HfWTi2O8 (Pm)

The starting structure is that of TiO2 (P4_2/mnm), with 1/4 of the Ti replaced by Hf and 1/4 of the Ti replaced by W in one ordered arrangement.

Method
We optimised the atoms and lattice with plane-wave PBEsol in VASP, keeping the symmetry. For comparison we relaxed it with the machine-learned potential SevenNet-0.

Computing times, on virtual CPUs of a shared server
Method | k-points | One run
PBEsol (VASP) | 7×11×4 | 2.9 min on 4 CPUs
LAK (VASP) | 7×11×4 | 4.1 min on 6 CPUs
SevenNet-0 | n/a | under 1 s on 1 CPU
One run is the wall time to compute the 12-atom cell from scratch, at fixed geometry with those k-points, plus any analysis of its bands, orbitals and charges, which differs between methods.

A machine-learned potential finds that this structure, once disturbed, distorts and gains at least 5 meV per atom. The density of states is a broadened average over interpolated bands, and can be 20% or more from the value at the Fermi level itself. The orbitals' densities at the program's own Fermi level add up to more than the PBEsol density of states. Two such values in three are over 10% too low, and some by half. The k-mesh alone can make changes of about 3% in the density of states, so its trend here is hardly resolved.

Properties
Property | PBEsol | SevenNet-0
Formation energy (eV/atom) | −2.911 | n/a
Volume per atom (Å³) | 11.11 | 11.62
Density of states within 0.4 eV of E_F (states/eV per atom) | 0.42 | n/a

It has no band gap in PBEsol, and the states at the Fermi level are mainly Ti d and W d.

Stability
At 0 K, SevenNet-0 finds it unstable, with imaginary vibration at the zone centre (down to 153i cm⁻¹).

Structure
The crystal is monoclinic (Pm). Its primitive cell in extended XYZ format, in Å:
12
Lattice="4.7205 0 0.0001 0 2.993 0 -0.1216 0 9.4321" pbc="T T T"
O 3.265 1.497 3.351
O 3.79 0 0.93
O 0.82 0 3.867
O 1.356 1.497 1.355
O 3.224 1.497 7.986
O 3.75 0 5.676
O 0.907 0 8.458
O 1.381 1.497 6.156
Ti 2.26 0 6.978
Ti 4.646 1.497 4.791
Hf 2.284 0 2.433
W 4.569 1.497 9.33